Relaxed structures: VO2

In VO2, one V atom in 8 was replaced by Al or Ta. All runs used one cell of 24 atoms, in which the atoms and the lattice relaxed.

Al substituting for V in VO2 (P42/mnm), 1 in 8, spin-polarized, relaxed in PBEsol (VASP):
{"group": "Immm", "cell": {"a": 6.361, "b": 6.405, "c": 11.241}, "sites": [["Al", "2a", 0, 0, 0], ["O", "4g", 0, 0.3004, 0], ["O", "4h", 0, 0.2989, 0.5], ["O", "8l", 0, 0.3004, 0.2515], ["O", "8m", 0.1976, 0, 0.1256], ["O", "8m", 0.2016, 0, 0.3739], ["V", "2c", 0, 0, 0.5], ["V", "4i", 0, 0, 0.2489], ["V", "4j", 0, 0.5, 0.1221], ["V", "4j", 0, 0.5, 0.374]]}

Ta substituting for V in VO2 (P42/mnm), 1 in 8, spin-polarized, relaxed in PBEsol (VASP):
{"group": "Immm", "cell": {"a": 6.449, "b": 6.472, "c": 11.431}, "sites": [["O", "4e", 0.1921, 0.5, 0.5], ["O", "4f", 0.1973, 0.5, 0], ["O", "8l", 0, 0.2018, 0.1296], ["O", "8l", 0, 0.2019, 0.376], ["O", "8m", 0.2036, 0.5, 0.2509], ["Ta", "2a", 0, 0, 0], ["V", "2c", 0, 0, 0.5], ["V", "4i", 0, 0, 0.26], ["V", "4j", 0, 0.5, 0.1266], ["V", "4j", 0, 0.5, 0.3678]]}
